Relaxed structures: Hf2GaAl3

In Hf2GaAl3, every Hf atom was replaced by Sc, Ti, Zr or Nb. Each began in the structure of Hf2GaAl3, and the atoms and the lattice relaxed within its symmetry.

Hf2GaAl3 (R-3m), relaxed in TM (VASP):
{"group": "R-3m", "cell": {"a": 5.222, "c": 12.673}, "sites": [["Al", "9d", 0, 0.5, 0.5], ["Ga", "3a", 0, 0, 0], ["Hf", "6c", 0, 0, 0.3762]]}

Hf2GaAl3 (R-3m), relaxed in HISS (our DFT code):
{"group": "R-3m", "cell": {"a": 5.244, "c": 12.749}, "sites": [["Al", "9d", 0, 0.5, 0.5], ["Ga", "3a", 0, 0, 0], ["Hf", "6c", 0, 0, 0.3763]]}

Zr2GaAl3 (R-3m), relaxed in PBEsol (our DFT code):
{"group": "R-3m", "cell": {"a": 5.265, "c": 12.803}, "sites": [["Al", "9d", 0, 0.5, 0.5], ["Ga", "3a", 0, 0, 0], ["Zr", "6c", 0, 0, 0.3762]]}

Zr2GaAl3 (R-3m), relaxed in r2SCAN+SOC (our DFT code):
{"group": "R-3m", "cell": {"a": 5.291, "c": 12.877}, "sites": [["Al", "9d", 0, 0.5, 0.5], ["Ga", "3a", 0, 0, 0], ["Zr", "6c", 0, 0, 0.3763]]}

Zr2GaAl3 (R-3m), relaxed in HSE06 (our DFT code):
{"group": "R-3m", "cell": {"a": 5.286, "c": 12.897}, "sites": [["Al", "9d", 0, 0.5, 0.5], ["Ga", "3a", 0, 0, 0], ["Zr", "6c", 0, 0, 0.3762]]}

Nb2GaAl3 (R-3m), relaxed in TM (VASP):
{"group": "R-3m", "cell": {"a": 5.105, "c": 12.298}, "sites": [["Al", "9d", 0, 0.5, 0.5], ["Ga", "3a", 0, 0, 0], ["Nb", "6c", 0, 0, 0.3763]]}

Nb2GaAl3 (R-3m), relaxed in HISS (our DFT code):
{"group": "R-3m", "cell": {"a": 5.103, "c": 12.272}, "sites": [["Al", "9d", 0, 0.5, 0.5], ["Ga", "3a", 0, 0, 0], ["Nb", "6c", 0, 0, 0.3772]]}

Nb2GaAl3 (R-3m), relaxed in WC (SIESTA):
{"group": "R-3m", "cell": {"a": 5.126, "c": 12.343}, "sites": [["Al", "9d", 0, 0.5, 0.5], ["Ga", "3a", 0, 0, 0], ["Nb", "6c", 0, 0, 0.3767]]}

Nb2GaAl3 (R-3m), held on the lattice of Hf2GaAl3, relaxed in r2SCAN (our DFT code):
{"group": "R-3m", "cell": {"a": 5.25, "c": 12.727}, "sites": [["Al", "9d", 0, 0.5, 0.5], ["Ga", "3a", 0, 0, 0], ["Nb", "6c", 0, 0, 0.3779]]}

Nb2GaAl3 (R-3m), held on the lattice of Hf2GaAl3, relaxed in PBEsol (our DFT code):
{"group": "R-3m", "cell": {"a": 5.233, "c": 12.679}, "sites": [["Al", "9d", 0, 0.5, 0.5], ["Ga", "3a", 0, 0, 0], ["Nb", "6c", 0, 0, 0.3783]]}

Nb2GaAl3 (R-3m), held on the lattice of Hf2GaAl3, relaxed in r2SCAN+SOC (our DFT code):
{"group": "R-3m", "cell": {"a": 5.248, "c": 12.722}, "sites": [["Al", "9d", 0, 0.5, 0.5], ["Ga", "3a", 0, 0, 0], ["Nb", "6c", 0, 0, 0.3776]]}

Nb2GaAl3 (R-3m), held on the lattice of Hf2GaAl3, relaxed in HSE06 (our DFT code):
{"group": "R-3m", "cell": {"a": 5.26, "c": 12.789}, "sites": [["Al", "9d", 0, 0.5, 0.5], ["Ga", "3a", 0, 0, 0], ["Nb", "6c", 0, 0, 0.3796]]}
